Relaxed structures: Sr2CaAl9

In Sr2CaAl9, one Sr atom in 8 was replaced by Y or Ba. All runs used one cell of 48 atoms, in which the atoms and the lattice relaxed.

Sr2CaAl9 (R-3m), relaxed in r2SCAN+SOC:
{"group": "R-3m", "cell": {"a": 5.748, "c": 27.053}, "sites": [["Al", "3b", 0, 0, 0.5], ["Al", "6c", 0, 0, 0.3349], ["Al", "18h", 0.0059, 0.503, 0.9202], ["Ca", "3a", 0, 0, 0], ["Sr", "6c", 0, 0, 0.1423]]}

Sr2CaAl9 (R-3m), relaxed in HSE06:
{"group": "R-3m", "cell": {"a": 5.77, "c": 27.064}, "sites": [["Al", "3b", 0, 0, 0.5], ["Al", "6c", 0, 0, 0.3352], ["Al", "18h", 0.0072, 0.5036, 0.9199], ["Ca", "3a", 0, 0, 0], ["Sr", "6c", 0, 0, 0.1422]]}

Sr2CaAl9 (R-3m), relaxed in HISS:
{"group": "R-3m", "cell": {"a": 5.758, "c": 27.004}, "sites": [["Al", "3b", 0, 0, 0.5], ["Al", "6c", 0, 0, 0.3352], ["Al", "18h", 0.0074, 0.5037, 0.9199], ["Ca", "3a", 0, 0, 0], ["Sr", "6c", 0, 0, 0.1423]]}

Y substituting for Sr in Sr2CaAl9 (R-3m), 1 in 8, relaxed in r2SCAN:
{"group": "R3m", "cell": {"a": 11.463, "c": 26.912}, "sites": [["Al", "3a", 0, 0, 0.3345], ["Al", "3a", 0, 0, 0.5004], ["Al", "3a", 0, 0, 0.6656], ["Al", "9b", 0.0018, 0.5009, 0.665], ["Al", "9b", 0.0065, 0.5033, 0.5001], ["Al", "9b", 0.0809, 0.1618, 0.7484], ["Al", "9b", 0.0851, 0.1703, 0.5871], ["Al", "9b", 0.1654, 0.0827, 0.2531], ["Al", "9b", 0.1669, 0.3338, 0.6685], ["Al", "9b", 0.1698, 0.0849, 0.4128], ["Al", "18c", 0.0022, 0.251, 0.0801], ["Al", "18c", 0.0901, 0.4203, 0.5857], ["Ca", "3a", 0, 0, 0], ["Ca", "9b", 0.0004, 0.5002, 0.9999], ["Sr", "3a", 0, 0, 0.1424], ["Sr", "9b", 0.0019, 0.501, 0.142], ["Sr", "9b", 0.1667, 0.3334, 0.1913], ["Y", "3a", 0, 0, 0.8584]]}

Y substituting for Sr in Sr2CaAl9 (R-3m), 1 in 8, relaxed in PBEsol:
{"group": "R3m", "cell": {"a": 11.402, "c": 26.785}, "sites": [["Al", "3a", 0, 0, 0.3344], ["Al", "3a", 0, 0, 0.5003], ["Al", "3a", 0, 0, 0.6656], ["Al", "9b", 0.0017, 0.5009, 0.665], ["Al", "9b", 0.0061, 0.503, 0.5001], ["Al", "9b", 0.0809, 0.1619, 0.7489], ["Al", "9b", 0.0851, 0.1703, 0.5864], ["Al", "9b", 0.1654, 0.0827, 0.2525], ["Al", "9b", 0.1669, 0.3338, 0.6685], ["Al", "9b", 0.1698, 0.0849, 0.4135], ["Al", "18c", 0.0022, 0.251, 0.0807], ["Al", "18c", 0.0899, 0.4201, 0.5851], ["Ca", "3a", 0, 0, 0.0001], ["Ca", "9b", 0.0003, 0.5002, 0.9999], ["Sr", "3a", 0, 0, 0.1422], ["Sr", "9b", 0.0017, 0.5008, 0.1419], ["Sr", "9b", 0.1667, 0.3334, 0.1915], ["Y", "3a", 0, 0, 0.8585]]}

Y substituting for Sr in Sr2CaAl9 (R-3m), 1 in 8, relaxed in r2SCAN+SOC:
{"group": "R3m", "cell": {"a": 11.46, "c": 26.918}, "sites": [["Al", "3a", 0, 0, 0.3344], ["Al", "3a", 0, 0, 0.5004], ["Al", "3a", 0, 0, 0.6657], ["Al", "9b", 0.0017, 0.5009, 0.6649], ["Al", "9b", 0.0066, 0.5033, 0.5001], ["Al", "9b", 0.0809, 0.1617, 0.7484], ["Al", "9b", 0.0851, 0.1703, 0.5871], ["Al", "9b", 0.1653, 0.0826, 0.253], ["Al", "9b", 0.1669, 0.3337, 0.6685], ["Al", "9b", 0.1698, 0.0849, 0.4127], ["Al", "18c", 0.0022, 0.2509, 0.0801], ["Al", "18c", 0.0903, 0.4205, 0.5857], ["Ca", "3a", 0, 0, 0.9999], ["Ca", "9b", 0.0004, 0.5002, 0], ["Sr", "3a", 0, 0, 0.1424], ["Sr", "9b", 0.0021, 0.5011, 0.1421], ["Sr", "9b", 0.1668, 0.3335, 0.1913], ["Y", "3a", 0, 0, 0.8583]]}

Y substituting for Sr in Sr2CaAl9 (R-3m), 1 in 8, relaxed in HSE06:
{"group": "R3m", "cell": {"a": 11.51, "c": 26.909}, "sites": [["Al", "3a", 0, 0, 0.3348], ["Al", "3a", 0, 0, 0.5004], ["Al", "3a", 0, 0, 0.6651], ["Al", "9b", 0.0018, 0.5009, 0.6646], ["Al", "9b", 0.0066, 0.5033, 0.5001], ["Al", "9b", 0.0806, 0.1611, 0.7486], ["Al", "9b", 0.0856, 0.1712, 0.5867], ["Al", "9b", 0.1648, 0.0824, 0.2528], ["Al", "9b", 0.1669, 0.3338, 0.6689], ["Al", "9b", 0.1705, 0.0853, 0.4131], ["Al", "18c", 0.0028, 0.2514, 0.0804], ["Al", "18c", 0.0902, 0.4198, 0.5854], ["Ca", "3a", 0, 0, 0.0002], ["Ca", "9b", 0.0003, 0.5002, 0.9998], ["Sr", "3a", 0, 0, 0.1422], ["Sr", "9b", 0, 0.5, 0.8581], ["Sr", "9b", 0.0019, 0.501, 0.1418], ["Y", "3a", 0, 0, 0.8586]]}

Y substituting for Sr in Sr2CaAl9 (R-3m), 1 in 8, relaxed in HISS:
{"group": "R3m", "cell": {"a": 11.487, "c": 26.854}, "sites": [["Al", "3a", 0, 0, 0.3349], ["Al", "3a", 0, 0, 0.5004], ["Al", "3a", 0, 0, 0.665], ["Al", "9b", 0.0018, 0.5009, 0.6646], ["Al", "9b", 0.0065, 0.5033, 0.5001], ["Al", "9b", 0.0805, 0.1611, 0.7486], ["Al", "9b", 0.0856, 0.1713, 0.5868], ["Al", "9b", 0.1647, 0.0823, 0.2529], ["Al", "9b", 0.167, 0.334, 0.669], ["Al", "9b", 0.1706, 0.0853, 0.4131], ["Al", "18c", 0.0029, 0.2515, 0.0804], ["Al", "18c", 0.0901, 0.4197, 0.5854], ["Ca", "3a", 0, 0, 0.0002], ["Ca", "9b", 0.0004, 0.5002, 0.9999], ["Sr", "3a", 0, 0, 0.1424], ["Sr", "9b", 0.0001, 0.5, 0.858], ["Sr", "9b", 0.002, 0.501, 0.1419], ["Y", "3a", 0, 0, 0.8583]]}

Ba substituting for Sr in Sr2CaAl9 (R-3m), 1 in 8, relaxed in r2SCAN:
{"group": "R3m", "cell": {"a": 11.52, "c": 27.128}, "sites": [["Al", "3a", 0, 0, 0.3352], ["Al", "3a", 0, 0, 0.5], ["Al", "3a", 0, 0, 0.6647], ["Al", "9b", 0.0823, 0.1646, 0.7454], ["Al", "9b", 0.0849, 0.1698, 0.5868], ["Al", "9b", 0.163, 0.0815, 0.2537], ["Al", "9b", 0.1669, 0.3338, 0.6681], ["Al", "9b", 0.1672, 0.3343, 0.9988], ["Al", "9b", 0.1686, 0.3371, 0.8331], ["Al", "9b", 0.1693, 0.0846, 0.4134], ["Al", "18c", 0.0033, 0.2516, 0.0798], ["Al", "18c", 0.0815, 0.4125, 0.5875], ["Ba", "3a", 0, 0, 0.857], ["Ca", "3a", 0, 0, 0], ["Ca", "9b", 0, 0.5, 0.9999], ["Sr", "3a", 0, 0, 0.142], ["Sr", "9b", 0.1668, 0.3335, 0.191], ["Sr", "9b", 0.1672, 0.3343, 0.4756]]}

Ba substituting for Sr in Sr2CaAl9 (R-3m), 1 in 8, relaxed in PBEsol:
{"group": "R3m", "cell": {"a": 11.454, "c": 26.975}, "sites": [["Al", "3a", 0, 0, 0.335], ["Al", "3a", 0, 0, 0.5], ["Al", "3a", 0, 0, 0.6649], ["Al", "9b", 0.0823, 0.1647, 0.7462], ["Al", "9b", 0.0848, 0.1696, 0.5862], ["Al", "9b", 0.1632, 0.0816, 0.253], ["Al", "9b", 0.1668, 0.3337, 0.6681], ["Al", "9b", 0.1671, 0.3343, 0.9989], ["Al", "9b", 0.1683, 0.3366, 0.8331], ["Al", "9b", 0.1691, 0.0845, 0.414], ["Al", "18c", 0.0032, 0.2515, 0.0804], ["Al", "18c", 0.0819, 0.4129, 0.5868], ["Ba", "3a", 0, 0, 0.8572], ["Ca", "3a", 0, 0, 0], ["Ca", "9b", 0.0001, 0.5001, 0.9999], ["Sr", "3a", 0, 0, 0.1419], ["Sr", "9b", 0.1667, 0.3335, 0.1912], ["Sr", "9b", 0.167, 0.3341, 0.4755]]}

Ba substituting for Sr in Sr2CaAl9 (R-3m), 1 in 8, relaxed in r2SCAN+SOC:
{"group": "R3m", "cell": {"a": 11.519, "c": 27.117}, "sites": [["Al", "3a", 0, 0, 0.3352], ["Al", "3a", 0, 0, 0.5], ["Al", "3a", 0, 0, 0.6647], ["Al", "9b", 0.0823, 0.1646, 0.7453], ["Al", "9b", 0.085, 0.1699, 0.5868], ["Al", "9b", 0.163, 0.0815, 0.2537], ["Al", "9b", 0.1669, 0.3339, 0.6681], ["Al", "9b", 0.1671, 0.3342, 0.9988], ["Al", "9b", 0.1686, 0.3371, 0.8331], ["Al", "9b", 0.1693, 0.0847, 0.4134], ["Al", "18c", 0.0033, 0.2518, 0.0797], ["Al", "18c", 0.0815, 0.4125, 0.5875], ["Ba", "3a", 0, 0, 0.8569], ["Ca", "3a", 0, 0, 0], ["Ca", "9b", 0.0001, 0.5, 0.9999], ["Sr", "3a", 0, 0, 0.142], ["Sr", "9b", 0.1667, 0.3335, 0.191], ["Sr", "9b", 0.1672, 0.3343, 0.4757]]}

Ba substituting for Sr in Sr2CaAl9 (R-3m), 1 in 8, relaxed in HSE06:
{"group": "R3m", "cell": {"a": 11.564, "c": 27.114}, "sites": [["Al", "3a", 0, 0, 0.3354], ["Al", "3a", 0, 0, 0.5], ["Al", "3a", 0, 0, 0.6645], ["Al", "9b", 0.0819, 0.1638, 0.7458], ["Al", "9b", 0.0852, 0.1704, 0.5866], ["Al", "9b", 0.1624, 0.0812, 0.2534], ["Al", "9b", 0.1668, 0.3337, 0.6685], ["Al", "9b", 0.1671, 0.3341, 0.9985], ["Al", "9b", 0.1683, 0.3367, 0.8331], ["Al", "9b", 0.1699, 0.0849, 0.4136], ["Al", "18c", 0.004, 0.2519, 0.08], ["Al", "18c", 0.0822, 0.4124, 0.5872], ["Ba", "3a", 0, 0, 0.8571], ["Ca", "3a", 0, 0, 0.0001], ["Ca", "9b", 0.0001, 0.5001, 0.9999], ["Sr", "3a", 0, 0, 0.1419], ["Sr", "9b", 0.1668, 0.3335, 0.1912], ["Sr", "9b", 0.167, 0.3339, 0.4755]]}

Ba substituting for Sr in Sr2CaAl9 (R-3m), 1 in 8, relaxed in HISS:
{"group": "R3m", "cell": {"a": 11.541, "c": 27.058}, "sites": [["Al", "3a", 0, 0, 0.3355], ["Al", "3a", 0, 0, 0.5], ["Al", "3a", 0, 0, 0.6645], ["Al", "9b", 0.0819, 0.1637, 0.7458], ["Al", "9b", 0.0852, 0.1705, 0.5866], ["Al", "9b", 0.1623, 0.0811, 0.2534], ["Al", "9b", 0.1668, 0.3336, 0.6685], ["Al", "9b", 0.1671, 0.3341, 0.9984], ["Al", "9b", 0.1684, 0.3368, 0.8331], ["Al", "9b", 0.17, 0.085, 0.4136], ["Al", "18c", 0.0041, 0.2519, 0.08], ["Al", "18c", 0.0822, 0.4123, 0.5872], ["Ba", "3a", 0, 0, 0.857], ["Ca", "3a", 0, 0, 0.0001], ["Ca", "9b", 0.0001, 0.5001, 0.9999], ["Sr", "3a", 0, 0, 0.1421], ["Sr", "9b", 0.1668, 0.3335, 0.191], ["Sr", "9b", 0.167, 0.334, 0.4756]]}
